Relaxed structures: Zr4TaC5

In Zr4TaC5, every Zr atom was replaced by Ti, V or Hf. Each began in the structure of Zr4TaC5, and the atoms and the lattice relaxed within its symmetry.

Zr4TaC5 (I4/mmm), relaxed in LDA (VASP):
{"group": "I4/mmm", "cell": {"a": 3.254, "c": 22.98}, "sites": [["C", "2b", 0, 0, 0.5], ["C", "4e", 0, 0, 0.096], ["C", "4e", 0, 0, 0.3007], ["Ta", "2a", 0, 0, 0], ["Zr", "4e", 0, 0, 0.1994], ["Zr", "4e", 0, 0, 0.4013]]}

Ti4TaC5 (I4/mmm), relaxed in LDA (VASP):
{"group": "I4/mmm", "cell": {"a": 3.048, "c": 21.492}, "sites": [["C", "2b", 0, 0, 0.5], ["C", "4e", 0, 0, 0.1014], ["C", "4e", 0, 0, 0.2996], ["Ta", "2a", 0, 0, 0], ["Ti", "4e", 0, 0, 0.2009], ["Ti", "4e", 0, 0, 0.397]]}

V4TaC5 (I4/mmm), relaxed in LDA (VASP):
{"group": "I4/mmm", "cell": {"a": 2.967, "c": 20.819}, "sites": [["C", "2b", 0, 0, 0.5], ["C", "4e", 0, 0, 0.1042], ["C", "4e", 0, 0, 0.2989], ["Ta", "2a", 0, 0, 0], ["V", "4e", 0, 0, 0.2016], ["V", "4e", 0, 0, 0.3953]]}

Hf4TaC5 (I4/mmm), relaxed in LDA (VASP):
{"group": "I4/mmm", "cell": {"a": 3.216, "c": 22.692}, "sites": [["C", "2b", 0, 0, 0.5], ["C", "4e", 0, 0, 0.0973], ["C", "4e", 0, 0, 0.3005], ["Hf", "4e", 0, 0, 0.1997], ["Hf", "4e", 0, 0, 0.4007], ["Ta", "2a", 0, 0, 0]]}

Ti4TaC5 (I4/mmm), held on the lattice of Zr4TaC5, relaxed in PBEsol (Quantum ESPRESSO):
{"group": "I4/mmm", "cell": {"a": 3.267, "c": 23.075}, "sites": [["C", "2b", 0, 0, 0.5], ["C", "4e", 0, 0, 0.1001], ["C", "4e", 0, 0, 0.2997], ["Ta", "2a", 0, 0, 0], ["Ti", "4e", 0, 0, 0.2012], ["Ti", "4e", 0, 0, 0.3959]]}

Ti4TaC5 (I4/mmm), held on the lattice of Zr4TaC5, relaxed in LDA (VASP):
{"group": "I4/mmm", "cell": {"a": 3.254, "c": 22.98}, "sites": [["C", "2b", 0, 0, 0.5], ["C", "4e", 0, 0, 0.1004], ["C", "4e", 0, 0, 0.2997], ["Ta", "2a", 0, 0, 0], ["Ti", "4e", 0, 0, 0.2013], ["Ti", "4e", 0, 0, 0.3957]]}
